Relaxed structures: Al2PSb

Hydrostatic pressure was applied to Al2PSb. The atoms and the lattice relaxed at each pressure.

Al2PSb (Pmc21), relaxed in WC (GPAW):
{"group": "Pmc2_1", "cell": {"a": 4.091, "b": 7.094, "c": 6.73}, "sites": [["Al", "2a", 0, 0.3098, 0.0195], ["Al", "2b", 0.5, 0.1461, 0.4795], ["P", "2b", 0.5, 0.1593, 0.1246], ["Sb", "2a", 0, 0.3305, 0.6262]]}

Al2PSb (Pmc21), relaxed in LDA (SIESTA):
{"group": "Pmc2_1", "cell": {"a": 4.079, "b": 7.074, "c": 6.711}, "sites": [["Al", "2a", 0, 0.3097, 0.0192], ["Al", "2b", 0.5, 0.1461, 0.4798], ["P", "2b", 0.5, 0.1593, 0.1248], ["Sb", "2a", 0, 0.3306, 0.626]]}

Al2PSb (Pmc21), at 2 GPa, relaxed in r2SCAN (VASP):
{"group": "Pmc2_1", "cell": {"a": 4.062, "b": 7.052, "c": 6.697}, "sites": [["Al", "2a", 0, 0.309, 0.0197], ["Al", "2b", 0.5, 0.1457, 0.4789], ["P", "2b", 0.5, 0.1589, 0.1247], ["Sb", "2a", 0, 0.3309, 0.6265]]}

Al2PSb (Pmc21), at 2 GPa, relaxed in PBEsol (VASP):
{"group": "Pmc2_1", "cell": {"a": 4.057, "b": 7.036, "c": 6.677}, "sites": [["Al", "2a", 0, 0.3088, 0.0204], ["Al", "2b", 0.5, 0.1458, 0.4785], ["P", "2b", 0.5, 0.1591, 0.1243], ["Sb", "2a", 0, 0.331, 0.6266]]}

Al2PSb (Pmc21), at 2 GPa, relaxed in WC (GPAW):
{"group": "Pmc2_1", "cell": {"a": 4.053, "b": 7.027, "c": 6.671}, "sites": [["Al", "2a", 0, 0.3096, 0.0198], ["Al", "2b", 0.5, 0.1462, 0.4791], ["P", "2b", 0.5, 0.1594, 0.1243], ["Sb", "2a", 0, 0.3309, 0.6266]]}

Al2PSb (Pmc21), at 2 GPa, relaxed in LDA (SIESTA):
{"group": "Pmc2_1", "cell": {"a": 4.042, "b": 7.008, "c": 6.654}, "sites": [["Al", "2a", 0, 0.3095, 0.0195], ["Al", "2b", 0.5, 0.1462, 0.4793], ["P", "2b", 0.5, 0.1594, 0.1245], ["Sb", "2a", 0, 0.3309, 0.6264]]}

Al2PSb (Pmc21), at 4 GPa, relaxed in r2SCAN (VASP):
{"group": "Pmc2_1", "cell": {"a": 4.028, "b": 6.994, "c": 6.646}, "sites": [["Al", "2a", 0, 0.3088, 0.02], ["Al", "2b", 0.5, 0.1458, 0.4785], ["P", "2b", 0.5, 0.1589, 0.1245], ["Sb", "2a", 0, 0.3313, 0.6268]]}

Al2PSb (Pmc21), at 4 GPa, relaxed in PBEsol (VASP):
{"group": "Pmc2_1", "cell": {"a": 4.023, "b": 6.975, "c": 6.625}, "sites": [["Al", "2a", 0, 0.3085, 0.0207], ["Al", "2b", 0.5, 0.146, 0.4781], ["P", "2b", 0.5, 0.1591, 0.1241], ["Sb", "2a", 0, 0.3314, 0.627]]}

Al2PSb (Pmc21), at 4 GPa, relaxed in WC (GPAW):
{"group": "Pmc2_1", "cell": {"a": 4.019, "b": 6.967, "c": 6.619}, "sites": [["Al", "2a", 0, 0.3094, 0.02], ["Al", "2b", 0.5, 0.1464, 0.4787], ["P", "2b", 0.5, 0.1594, 0.1241], ["Sb", "2a", 0, 0.3312, 0.6269]]}

Al2PSb (Pmc21), at 4 GPa, relaxed in LDA (SIESTA):
{"group": "Pmc2_1", "cell": {"a": 4.008, "b": 6.95, "c": 6.603}, "sites": [["Al", "2a", 0, 0.3091, 0.0198], ["Al", "2b", 0.5, 0.1464, 0.4789], ["P", "2b", 0.5, 0.1593, 0.1244], ["Sb", "2a", 0, 0.3313, 0.6268]]}

Al2PSb (Pmc21), at 6 GPa, relaxed in r2SCAN (VASP):
{"group": "Pmc2_1", "cell": {"a": 3.998, "b": 6.941, "c": 6.6}, "sites": [["Al", "2a", 0, 0.3086, 0.0202], ["Al", "2b", 0.5, 0.146, 0.4781], ["P", "2b", 0.5, 0.159, 0.1244], ["Sb", "2a", 0, 0.3315, 0.6272]]}

Al2PSb (Pmc21), at 6 GPa, relaxed in PBEsol (VASP):
{"group": "Pmc2_1", "cell": {"a": 3.992, "b": 6.921, "c": 6.578}, "sites": [["Al", "2a", 0, 0.3082, 0.0209], ["Al", "2b", 0.5, 0.1464, 0.4777], ["P", "2b", 0.5, 0.1589, 0.1238], ["Sb", "2a", 0, 0.3318, 0.6273]]}

Al2PSb (Pmc21), at 6 GPa, relaxed in WC (GPAW):
{"group": "Pmc2_1", "cell": {"a": 3.988, "b": 6.913, "c": 6.573}, "sites": [["Al", "2a", 0, 0.3091, 0.0202], ["Al", "2b", 0.5, 0.1467, 0.4783], ["P", "2b", 0.5, 0.1594, 0.124], ["Sb", "2a", 0, 0.3316, 0.6273]]}

Al2PSb (Pmc21), at 6 GPa, relaxed in LDA (SIESTA):
{"group": "Pmc2_1", "cell": {"a": 3.977, "b": 6.896, "c": 6.558}, "sites": [["Al", "2a", 0, 0.3088, 0.02], ["Al", "2b", 0.5, 0.1466, 0.4785], ["P", "2b", 0.5, 0.1592, 0.1242], ["Sb", "2a", 0, 0.3317, 0.6271]]}
